Cubic In3GaBr3 from first principles

This crystal was derived from La3GaBr3 (Pm-3m) by replacing La by In.

How was it computed?
We optimised the atoms and lattice with plane-wave PBE in VASP, keeping the symmetry. For comparison we relaxed it with the machine-learned potential PET-OMat-S.

Computing times, on virtual CPUs of a shared server
Method | k-points | One run
PBE (VASP) | 7×7×7 | not given
SCAN (GPAW) | 7×7×7 | 7.5 min on 2 CPUs
PET-OMat-S | n/a | under 1 s on 1 CPU
One run is the wall time to compute the 7-atom cell from scratch, at fixed geometry with those k-points, plus any analysis of its bands, orbitals and charges, which differs between methods.

The formation energy's elemental references include the Br2 molecule. The density of states is a broadened average over interpolated bands, and can be 20% or more from the value at the Fermi level itself.

Where are the atoms?
The crystal is cubic, Pm-3m (No. 221), with a = 6.034 Å. Its sites are Ga 1b (1/2, 1/2, 1/2); Br 3d (0, 0, 1/2); In 3c (0, 1/2, 1/2).

What does the calculation predict?
Property | PBE | PET-OMat-S
Formation energy (eV/atom) | −0.522 | −0.554
Volume per atom (Å³) | 31.38 | 30.78
Bulk modulus (GPa) | 23 | 30
Density of states at E_F (states/eV per atom) | 0.29 | n/a
Shear modulus (GPa) | 8 | 18

It has no band gap in PBE, and the states at the Fermi level are mainly In p, Ga p and Br p.

What is known of its stability?
At 0 K, PET-OMat-S finds no imaginary vibration in a supercell of 56 atoms.